Tetragonal Mg4RuAu3 from first principles

Mg4RuAu3 was modelled from Sc4RuAg3 (P4/mmm) by replacing Sc by Mg, then replacing Ag by Au.

r2SCAN: meta-GGA DFT (VASP), gave the structure
PET-OMat-S: machine-learned potential, relaxed for itself
BEEF-vdW: plane-wave DFT (VASP), relaxed for itself

Computing times, on virtual CPUs of a shared Intel Xeon server
Method | k-points | One run
r2SCAN (VASP) | 11×11×3 | not given
r2SCAN (GPAW) | 11×11×3 | 1.8 min on 8 CPUs
BEEF-vdW (VASP) | 11×11×3 | not given
SCAN (VASP) | 11×11×3 | not given
PET-OMat-S | n/a | under 1 s on 1 CPU
One run is the wall time to compute the 8-atom cell from scratch, at fixed geometry with those k-points, plus any analysis of its bands, orbitals and charges, which differs between methods.

A machine-learned potential finds that this structure, once disturbed, distorts and gains at least 5 meV per atom. BEEF-vdW is a GGA with nonlocal correlation for dispersion forces, fitted with surface chemistry in mind. The density of states is a broadened average over interpolated bands, and can be 20% or more from the value at the Fermi level itself.

The crystal is tetragonal (P4/mmm). Its primitive cell in POSCAR format:
Mg4RuAu3
1.0
3.2507 0 0
0 3.2507 0
0 0 12.6638
Mg Ru Au
4 1 3
Direct
0 0 0.1126
0 0 0.8874
0 0 0.3711
0 0 0.6289
0.5 0.5 0
0.5 0.5 0.5
0.5 0.5 0.2401
0.5 0.5 0.7599

At 0 K, PET-OMat-S finds it unstable, with imaginary vibration in a supercell of 32 atoms (down to 47i cm⁻¹).

Property | Method and value
Formation energy (eV/atom) | r2SCAN gives −0.419, PET-OMat-S gives −0.402, BEEF-vdW gives −0.391
Volume per atom (Å³) | r2SCAN gives 16.73, PET-OMat-S gives 17.32, BEEF-vdW gives 17.69
Bulk modulus (GPa) | PET-OMat-S gives 85
Density of states at E_F (states/eV per atom) | r2SCAN gives 0.53, BEEF-vdW gives 0.58

It has no band gap in r2SCAN, and the states at the Fermi level are mainly Ru d.